Relaxed structures: Nb2CSTe

In Nb2CSTe, every C atom was replaced by Si or Ge. Each began in the structure of Nb2CSTe, and the atoms and the lattice relaxed within its symmetry.

Nb2CSTe (P3m1), relaxed in rev-vdW-DF2 (Quantum ESPRESSO):
{"group": "P3m1", "cell": {"a": 3.334, "c": 9.155}, "sites": [["C", "1a", 0, 0, 0.1207], ["Nb", "1b", "1/3", "2/3", 0.9898], ["Nb", "1c", "2/3", "1/3", 0.2408], ["S", "1c", "2/3", "1/3", 0.8145], ["Te", "1b", "1/3", "2/3", 0.472]]}

Nb2CSTe (P3m1), relaxed in optB88-vdW (VASP):
{"group": "P3m1", "cell": {"a": 3.364, "c": 9.237}, "sites": [["C", "1a", 0, 0, 0.1209], ["Nb", "1b", "1/3", "2/3", 0.99], ["Nb", "1c", "2/3", "1/3", 0.2407], ["S", "1c", "2/3", "1/3", 0.8157], ["Te", "1b", "1/3", "2/3", 0.4706]]}

Nb2CSTe (P3m1), relaxed in LDA (SIESTA):
{"group": "P3m1", "cell": {"a": 3.3, "c": 8.989}, "sites": [["C", "1a", 0, 0, 0.1205], ["Nb", "1b", "1/3", "2/3", 0.9879], ["Nb", "1c", "2/3", "1/3", 0.2415], ["S", "1c", "2/3", "1/3", 0.8107], ["Te", "1b", "1/3", "2/3", 0.4772]]}

Nb2SiSTe (P3m1), relaxed in rev-vdW-DF2 (Quantum ESPRESSO):
{"group": "P3m1", "cell": {"a": 3.599, "c": 9.323}, "sites": [["Nb", "1b", "1/3", "2/3", 0.9651], ["Nb", "1c", "2/3", "1/3", 0.268], ["S", "1c", "2/3", "1/3", 0.8076], ["Si", "1a", 0, 0, 0.1204], ["Te", "1b", "1/3", "2/3", 0.4768]]}

Nb2SiSTe (P3m1), relaxed in optB88-vdW (VASP):
{"group": "P3m1", "cell": {"a": 3.629, "c": 9.382}, "sites": [["Nb", "1b", "1/3", "2/3", 0.9658], ["Nb", "1c", "2/3", "1/3", 0.2674], ["S", "1c", "2/3", "1/3", 0.8085], ["Si", "1a", 0, 0, 0.1205], ["Te", "1b", "1/3", "2/3", 0.4757]]}

Nb2SiSTe (P3m1), relaxed in LDA (SIESTA):
{"group": "P3m1", "cell": {"a": 3.552, "c": 9.161}, "sites": [["Nb", "1b", "1/3", "2/3", 0.9634], ["Nb", "1c", "2/3", "1/3", 0.2688], ["S", "1c", "2/3", "1/3", 0.8044], ["Si", "1a", 0, 0, 0.1199], ["Te", "1b", "1/3", "2/3", 0.4813]]}

Nb2GeSTe (P3m1), relaxed in rev-vdW-DF2 (Quantum ESPRESSO):
{"group": "P3m1", "cell": {"a": 3.64, "c": 9.373}, "sites": [["Ge", "1a", 0, 0, 0.1199], ["Nb", "1b", "1/3", "2/3", 0.9606], ["Nb", "1c", "2/3", "1/3", 0.2724], ["S", "1c", "2/3", "1/3", 0.8084], ["Te", "1b", "1/3", "2/3", 0.4765]]}

Nb2GeSTe (P3m1), relaxed in optB88-vdW (VASP):
{"group": "P3m1", "cell": {"a": 3.677, "c": 9.45}, "sites": [["Ge", "1a", 0, 0, 0.12], ["Nb", "1b", "1/3", "2/3", 0.9598], ["Nb", "1c", "2/3", "1/3", 0.2733], ["S", "1c", "2/3", "1/3", 0.809], ["Te", "1b", "1/3", "2/3", 0.4757]]}

Nb2GeSTe (P3m1), relaxed in LDA (SIESTA):
{"group": "P3m1", "cell": {"a": 3.592, "c": 9.253}, "sites": [["Ge", "1a", 0, 0, 0.1194], ["Nb", "1b", "1/3", "2/3", 0.9573], ["Nb", "1c", "2/3", "1/3", 0.275], ["S", "1c", "2/3", "1/3", 0.805], ["Te", "1b", "1/3", "2/3", 0.4813]]}
